Relaxed structures: W3MoS6Se2

One point defect at a time was put into W3MoS6Se2: S vacancy (site 3 of 3); Se vacancy; S interstitial. The perfect cell has 36 atoms. Its lattice was held, and the atoms relaxed.

A neutral S vacancy (site 3 of 3) in W3MoS6Se2 (P-6m2), 36-atom cell, relaxed in r2SCAN+rVV10:
{"group": "P31m", "cell": {"a": 5.547, "c": 25.278}, "sites": [["Mo", "3c", 0, 0.3363, 0.4994], ["S", "1a", 0, 0, 0.0616], ["S", "1a", 0, 0, 0.5576], ["S", "1a", 0, 0, 0.9388], ["S", "2b", "1/3", "2/3", 0.0616], ["S", "2b", "1/3", "2/3", 0.4382], ["S", "2b", "1/3", "2/3", 0.5611], ["S", "2b", "1/3", "2/3", 0.9388], ["S", "3c", 0, 0.3334, 0.8157], ["S", "3c", 0, 0.3335, 0.185], ["Se", "3c", 0, 0.3329, 0.3136], ["Se", "3c", 0, 0.3331, 0.687], ["W", "1a", 0, 0, 0.2458], ["W", "1a", 0, 0, 0.7548], ["W", "2b", "1/3", "2/3", 0.2459], ["W", "2b", "1/3", "2/3", 0.7547], ["W", "3c", 0, 0.3333, 0.0002]]}

A neutral S vacancy (site 3 of 3) in W3MoS6Se2 (P-6m2), 36-atom cell, relaxed in rVV10:
{"group": "P31m", "cell": {"a": 5.625, "c": 25.279}, "sites": [["Mo", "3c", 0, 0.3372, 0.4992], ["S", "1a", 0, 0, 0.0625], ["S", "1a", 0, 0, 0.558], ["S", "1a", 0, 0, 0.9381], ["S", "2b", "1/3", "2/3", 0.0625], ["S", "2b", "1/3", "2/3", 0.4372], ["S", "2b", "1/3", "2/3", 0.5618], ["S", "2b", "1/3", "2/3", 0.9381], ["S", "3c", 0, 0.3335, 0.8167], ["S", "3c", 0, 0.3335, 0.1839], ["Se", "3c", 0, 0.3329, 0.3147], ["Se", "3c", 0, 0.333, 0.6859], ["W", "1a", 0, 0, 0.2456], ["W", "1a", 0, 0, 0.7551], ["W", "2b", "1/3", "2/3", 0.2457], ["W", "2b", "1/3", "2/3", 0.755], ["W", "3c", 0, "1/3", 0.0003]]}

A neutral Se vacancy in W3MoS6Se2 (P-6m2), 36-atom cell, relaxed in r2SCAN+rVV10:
{"group": "P31m", "cell": {"a": 5.547, "c": 25.278}, "sites": [["Mo", "1a", 0, 0, 0.5006], ["Mo", "2b", "1/3", "2/3", 0.5007], ["S", "1a", 0, 0, 0.1848], ["S", "1a", 0, 0, 0.8159], ["S", "2b", "1/3", "2/3", 0.1848], ["S", "2b", "1/3", "2/3", 0.8136], ["S", "3c", 0, 0.6665, 0.4395], ["S", "3c", 0, 0.6666, 0.9386], ["S", "3c", 0, 0.6667, 0.0614], ["S", "3c", 0, 0.6672, 0.5619], ["Se", "1a", 0, 0, 0.3135], ["Se", "2b", "1/3", "2/3", 0.3135], ["Se", "2b", "1/3", "2/3", 0.6861], ["W", "1a", 0, 0, 0.9999], ["W", "2b", "1/3", "2/3", 0], ["W", "3c", 0, 0.6667, 0.2458], ["W", "3c", 0, 0.6795, 0.7536]]}

A neutral Se vacancy in W3MoS6Se2 (P-6m2), 36-atom cell, relaxed in rVV10:
{"group": "P31m", "cell": {"a": 5.625, "c": 25.279}, "sites": [["Mo", "1a", 0, 0, 0.5008], ["Mo", "2b", "1/3", "2/3", 0.5009], ["S", "1a", 0, 0, 0.1837], ["S", "1a", 0, 0, 0.8171], ["S", "2b", "1/3", "2/3", 0.1837], ["S", "2b", "1/3", "2/3", 0.8144], ["S", "3c", 0, 0.6665, 0.4389], ["S", "3c", 0, 0.6666, 0.9376], ["S", "3c", 0, 0.6667, 0.0621], ["S", "3c", 0, 0.6672, 0.5628], ["Se", "1a", 0, 0, 0.3145], ["Se", "2b", "1/3", "2/3", 0.3145], ["Se", "2b", "1/3", "2/3", 0.6849], ["W", "1a", 0, 0, 0.9999], ["W", "2b", "1/3", "2/3", 0.9999], ["W", "3c", 0, "2/3", 0.2454], ["W", "3c", 0, 0.6801, 0.7537]]}

A neutral S interstitial in W3MoS6Se2 (P-6m2), 36-atom cell, relaxed in r2SCAN+rVV10:
37
Lattice="0 5.5468 0 -4.8037 -2.7734 0 0 0 25.2782" pbc="T T T"
W -4.67 0.988 0.237
W -1.468 0.988 0.237
W -3.069 3.761 0.237
S -4.674 -0.863 1.779
S -3.073 1.91 1.779
S -1.472 4.684 1.779
S -1.791 0.801 4.585
S -3.392 3.575 4.585
S -0.19 3.575 4.585
W -3.396 1.724 6.114
W -0.193 1.724 6.116
W -1.794 4.497 6.116
Se -1.8 0.797 7.814
Se -3.401 3.569 7.814
Se -0.197 3.571 7.816
S -3.547 1.636 10.691
S -0.349 1.627 10.65
S -1.956 4.411 10.65
Mo -3.557 -2.022 12.205
Mo -1.916 0.683 12.205
Mo -0.391 3.458 12.188
S -3.569 1.624 13.662
S -0.356 1.638 13.77
S -1.95 4.399 13.77
Se -4.012 1.368 15.837
Se -1.295 1.091 17.909
Se -2.894 3.86 17.909
S -4.503 1.085 18.188
W -4.498 -0.785 19.645
W -1.316 -0.75 19.645
W -2.883 2.02 19.646
S -4.506 1.083 21.181
S -1.3 1.084 21.182
S -2.902 3.858 21.182
S -4.666 -0.858 23.974
S -3.065 1.915 23.974
S -1.463 4.688 23.974

A neutral S interstitial in W3MoS6Se2 (P-6m2), 36-atom cell, relaxed in rVV10:
37
Lattice="0 5.625 0 -4.8714 -2.8125 0 0 0 25.2793" pbc="T T T"
W -4.774 0.98 0.239
W -1.526 0.98 0.239
W -3.15 3.792 0.239
S -4.777 -0.897 1.8
S -3.153 1.916 1.8
S -1.53 4.728 1.8
S -1.776 0.835 4.556
S -3.401 3.649 4.556
S -0.153 3.648 4.555
W -3.404 1.771 6.102
W -0.156 1.772 6.104
W -1.78 4.583 6.104
Se -1.786 0.832 7.833
Se -3.408 3.642 7.833
Se -0.159 3.644 7.835
S -0.297 1.683 10.631
S -1.927 4.506 10.631
S -3.539 1.693 10.674
Mo -3.55 -2.011 12.204
Mo -1.881 0.723 12.204
Mo -0.342 3.539 12.184
S -3.557 1.683 13.664
S -0.303 1.696 13.792
S -1.919 4.494 13.792
Se -4.102 1.368 15.874
Se -1.371 1.075 17.877
Se -2.99 3.88 17.877
S -4.627 1.065 18.196
W -4.617 -0.842 19.653
W -1.402 -0.786 19.653
W -2.971 2.021 19.656
S -4.627 1.065 21.201
S -1.374 1.068 21.212
S -2.998 3.88 21.212
S -4.77 -0.892 23.959
S -3.146 1.92 23.958
S -1.522 4.732 23.959
